Monoclinic RbAgHgSe2 from first principles

The starting structure is a calculated one from the Alexandria database (agm004994994).

Method
The geometry is from r2SCAN (our DFT code, 500 eV cutoff) under symmetry constraints. Single-point runs followed with the hybrid HSE06 (VASP). Values from PBEsol (our DFT code) follow a separate relaxation.

Computing times, on virtual CPUs of a shared AMD EPYC server
Method | k-points | One run
r2SCAN (our DFT code) | 6×6×3 | 1.9 min on 1 CPU
r2SCAN (VASP) | 6×6×3 | not given
PBEsol (our DFT code) | 6×6×3 | 76 s on 1 CPU
r2SCAN+D4 (our DFT code) | 6×6×3 | 94 s on 2 CPUs
HSE06 (VASP) | 4×4×2 | not given
HSEsol (VASP) | 4×4×2 | not given
One run is the wall time to compute the 10-atom cell from scratch, at fixed geometry with those k-points, plus any analysis of its bands, orbitals and charges, which differs between methods.

Spin-orbit coupling is left out of the properties listed below, though the crystal holds Hg.

Structure
The crystal is monoclinic (C2/m). Its primitive cell in JSON:
{"lattice_angstrom": [[0.0, -4.4261, 0.0], [-7.0182, 2.213, -0.1602], [2.3499, 0.0, -9.7814]], "species": ["Se", "Se", "Se", "Se", "Rb", "Rb", "Ag", "Ag", "Hg", "Hg"], "fractional": [[0.8735, 0.7471, 0.1681], [0.1265, 0.2529, 0.8319], [0.6386, 0.2772, 0.4265], [0.3614, 0.7228, 0.5735], [0.8252, 0.6504, 0.815], [0.1748, 0.3496, 0.185], [0.8639, 0.7278, 0.4318], [0.1361, 0.2722, 0.5682], [0.5372, 0.0743, 0.7139], [0.4628, 0.9257, 0.2861]]}

Properties
Property | Method and value
Band gap (eV) | r2SCAN gives 0.34, HSE06 gives 0.84, PBEsol gives 0.00
Formation energy (eV/atom) | r2SCAN gives −0.610, PBEsol gives −0.495
Volume per atom (Å³) | r2SCAN gives 30.55, PBEsol gives 29.11
Harmonic-mean electron mass (m_e) | r2SCAN gives 0.134

In r2SCAN the gap is nearly direct; the valence edge is mainly Se p. The machine-learned potential SevenNet-0 disagrees on the volume per atom, giving 32.73 Å³.

Stability
At 0 K, PBEsol finds a vibration that is very soft or unstable.